Orthorhombic La2AuCu from first principles

The starting structure is a calculated one from the Open Quantum Materials Database.

How was it computed?
We optimised the atoms and lattice with plane-wave r2SCAN in our DFT code, keeping the symmetry. We then ran the hybrid HSE06 (our DFT code) on the result. For comparison we relaxed it with PBEsol (Quantum ESPRESSO) and the machine-learned potential SevenNet-l3i5.

Computing times, on virtual CPUs of a shared AMD EPYC server
Method | k-points | One run
r2SCAN (our DFT code) | 7×5×6 | 2.2 min on 1 CPU
r2SCAN (VASP) | 7×5×6 | not given
PBEsol (Quantum ESPRESSO) | 7×5×6 | not given
r2SCAN+rVV10 (our DFT code) | 7×5×6 | 76 s on 1 CPU
TM (VASP) | 7×5×6 | not given
HSE06 (our DFT code) | 7×5×6 | 86 s on 8 CPUs
HSE12 (our DFT code) | 7×5×6 | 1.9 min on 8 CPUs
SevenNet-l3i5 | n/a | under 1 s on 1 CPU
One run is the wall time to compute the 8-atom cell from scratch, at fixed geometry with those k-points, plus any analysis of its bands, orbitals and charges, which differs between methods.

HSE06 tends to make a metal's bands too wide and its moments too large, so a GGA is often nearer to measurement. The density of states is a broadened average over interpolated bands, and can be 20% or more from the value at the Fermi level itself.

Where are the atoms?
data_La2AuCu
_symmetry_space_group_name_H-M 'Pmn21'
_symmetry_Int_Tables_number 31
_cell_length_a 4.758
_cell_length_b 7.646
_cell_length_c 5.802
_cell_angle_alpha 90
_cell_angle_beta 90
_cell_angle_gamma 90
loop_
_atom_site_label
_atom_site_fract_x
_atom_site_fract_y
_atom_site_fract_z
Cu1 0 0.2134 0.5055
La1 0 0.0676 0.0059
La2 0 0.5666 0.7559
Au1 0 0.7126 0.2553

What does the calculation predict?
Method | Formation energy (eV/atom) | Volume per atom (Å³) | Bulk modulus (GPa) | Density of states at E_F (states/eV per atom)
r2SCAN | −0.527 | 26.38 | n/a | 0.65
HSE06 | n/a | n/a | n/a | 0.49
PBEsol | −0.456 | 25.19 | n/a | 0.75
SevenNet-l3i5 | −0.516 | 26.55 | 56 | n/a

It has no band gap in r2SCAN. It has none in HSE06 or HSE12 either.

What is known of its stability?
At 0 K, SevenNet-l3i5 finds no imaginary vibration in a supercell of 64 atoms.